SrCa3Pt2Pd (R3m)

This crystal was built from Ca4Pt2Pd (R-3m) by replacing 25% of the Ca by Sr in an ordered pattern.

Structure relaxed by r2SCAN in our DFT code. Relaxed separately: PBEsol (our DFT code), the machine-learned potential PET-OMat-S and SOGGA11 (VASP).

Computing times, on virtual CPUs of a shared AMD EPYC server
Method | k-points | One run
r2SCAN (our DFT code) | 9×9×9 | 2.6 min on 1 CPU
PBEsol (our DFT code) | 9×9×9 | 95 s on 1 CPU
SOGGA11 (VASP) | 9×9×9 | not given
r2SCAN+SOC (our DFT code) | 9×9×9 | 3.5 min on 2 CPUs
PET-OMat-S | n/a | 1.1 s on 1 CPU
One run is the wall time to compute the 7-atom cell from scratch, at fixed geometry with those k-points, plus any analysis of its bands, orbitals and charges, which differs between methods.

SOGGA11 is a GGA of the Minnesota family, which keeps the gradient expansion to second order and was otherwise fitted to molecules. The density of states is a broadened average over interpolated bands, and can be 20% or more from the value at the Fermi level itself.

Property | Method and value
Formation energy (eV/atom) | r2SCAN gives −0.804, PBEsol gives −0.703, PET-OMat-S gives −0.753, SOGGA11 gives −0.591
Volume per atom (Å³) | r2SCAN gives 24.98, PBEsol gives 24.21, PET-OMat-S gives 25.60, SOGGA11 gives 26.78
Bulk modulus (GPa) | r2SCAN gives 52, PBEsol gives 53, PET-OMat-S gives 48
Density of states within 0.4 eV of E_F (states/eV per atom) | r2SCAN gives 0.30, PBEsol gives 0.31, SOGGA11 gives 0.36
Shear modulus (GPa) | r2SCAN gives 24, PBEsol gives 24, PET-OMat-S gives 20
Debye temperature from elasticity (K) | r2SCAN gives 214, PBEsol gives 215, PET-OMat-S gives 198

It has no band gap in r2SCAN.

At 0 K, PBEsol finds no imaginary vibration at the zone centre. Its r2SCAN energy of mixing from Ca4Pt2Pd and Sr4Pt2Pd in the R-3m structure is +4 meV/atom.

The crystal is trigonal, R3m (No. 160, hexagonal axes), with a = 4.949 Å, c = 24.733 Å. Its sites are Sr 3a (0, 0, 0.8735); Ca 3a (0, 0, 0.1219), 3a (0, 0, 0.6271), 3a (0, 0, 0.3752); Pd 3a (0, 0, 0.0021); Pt 3a (0, 0, 0.7466), 3a (0, 0, 0.2535).